Computed properties of ZrTaP (P-62m)

ZrTaP was derived from ZrMoP (P-62m) by replacing Mo by Ta.

Our DFT code relaxed the cell in PBEsol, with our DFT code's soft PAW datasets, plane waves to 420 eV, Gaussian smearing of 0.1 eV. A copy was also relaxed with the hybrid HSE06 (our DFT code), the machine-learned potential MACE-MPA-0 and r2SCAN (our DFT code).

Computing times, on virtual CPUs of a shared AMD EPYC server
Method | k-points | One run
PBEsol (our DFT code) | 6×6×10 | 45 s on 1 CPU
r2SCAN (our DFT code) | 6×6×10 | 71 s on 1 CPU
rMS-RPBEl (VASP) | 6×6×10 | not given
HSE06 (our DFT code) | 6×6×10 | 2.7 min on 8 CPUs
MACE-MPA-0 | n/a | under 1 s on 1 CPU
One run is the wall time to compute the 9-atom cell from scratch, at fixed geometry with those k-points, plus any analysis of its bands, orbitals and charges, which differs between methods.

The formation energy's elemental references include orthorhombic P. HSE06 tends to make a metal's bands too wide and its moments too large, so a GGA is often nearer to measurement. The density of states is a broadened average over interpolated bands, and can be 20% or more from the value at the Fermi level itself.

Formation energy (eV/atom): PBEsol gives −0.997, HSE06 gives −1.035, MACE-MPA-0 gives −0.955, r2SCAN gives −0.984
Volume per atom (Å³): PBEsol gives 16.51, HSE06 gives 16.72, MACE-MPA-0 gives 16.85, r2SCAN gives 16.88
Bulk modulus (GPa): PBEsol gives 195, MACE-MPA-0 gives 201
Density of states at E_F (states/eV per atom): PBEsol gives 0.85, HSE06 gives 0.66, r2SCAN gives 0.84
Shear modulus (GPa): PBEsol gives 100, MACE-MPA-0 gives 98
Debye temperature from elasticity (K): PBEsol gives 408, MACE-MPA-0 gives 407
Highest phonon at Γ (cm⁻¹): PBEsol gives 420, MACE-MPA-0 gives 391

It has no band gap in PBEsol, and the states at the Fermi level are mainly Ta d and Zr d. It has none in HSE06 either.

At 0 K, PBEsol finds no imaginary vibration in a supercell of 144 atoms, though r2SCAN finds an imaginary vibration in a supercell of 144 atoms, which may only come from too few k-points.

The crystal is hexagonal (P-62m). Its primitive cell in POSCAR format:
ZrTaP
1.0
6.9905 0 0
-3.4953 6.054 0
0 0 3.5115
P Zr Ta
3 3 3
Direct
0 0 0
0.3333 0.6667 0.5
0.6667 0.3333 0.5
0.4079 0 0
0.5921 0.5921 0
0 0.4079 0
0.7467 0 0.5
0.2533 0.2533 0.5
0 0.7467 0.5